Sn3TaSe6Te2 (P2/m)

This crystal was modelled from Hf3ZrSe6Te2 (P2/m; itself made from HfSe2 by substitution) by replacing Zr by Ta, then replacing Hf by Sn.

We optimised the atoms and lattice with plane-wave r2SCAN+rVV10 in our DFT code, keeping the symmetry. We then ran rev-vdW-DF2 (VASP) on the result. For comparison we relaxed it with rVV10 (our DFT code).

Computing times, on virtual CPUs of a shared AMD EPYC server
Method | k-points | One run
r2SCAN+rVV10 (our DFT code) | 5×9×3 | 84 s on 2 CPUs
rVV10 (our DFT code) | 5×9×3 | 2.3 min on 1 CPU
rev-vdW-DF2 (VASP) | 5×9×3 | not given
r2SCAN (our DFT code) | 5×9×3 | 63 s on 2 CPUs
MS-B86bl (VASP) | 5×9×3 | not given
HSE06 (our DFT code) | 5×9×3 | 78 s on 12 CPUs
One run is the wall time to compute the 12-atom cell from scratch, at fixed geometry with those k-points, plus any analysis of its bands, orbitals and charges, which differs between methods.

The density of states is a broadened average over interpolated bands, and can be 20% or more from the value at the Fermi level itself.

Monoclinic, P2/m (No. 10), with a = 6.814 Å, b = 3.784 Å, c = 12.713 Å, β = 90.2°
Se 2m (0.335, 0, 0.1234), 2n (0.832, 1/2, 0.1234), 2m (0.302, 0, 0.6185)
Ta 1c (0, 0, 1/2)
Te 2n (0.158, 1/2, 0.3599)
Sn 1a (0, 0, 0), 1e (1/2, 1/2, 0), 1h (1/2, 1/2, 1/2)

Property | Method and value
Formation energy (eV/atom) | r2SCAN+rVV10 gives −0.435, rVV10 gives −0.310
Volume per atom (Å³) | r2SCAN+rVV10 gives 27.31, rVV10 gives 28.06
Bulk modulus (GPa) | rVV10 gives 32
Density of states within 0.4 eV of E_F (states/eV per atom) | r2SCAN+rVV10 gives 0.22, rVV10 gives 0.34, rev-vdW-DF2 gives 0.26
Shear modulus (GPa) | rVV10 gives 16
Highest phonon at Γ (cm⁻¹) | r2SCAN+rVV10 gives 250

It has no band gap in r2SCAN+rVV10. It has none in HSE06 either.

At 0 K, r2SCAN+rVV10 finds it unstable, with imaginary vibration at the zone centre (down to 109i cm⁻¹).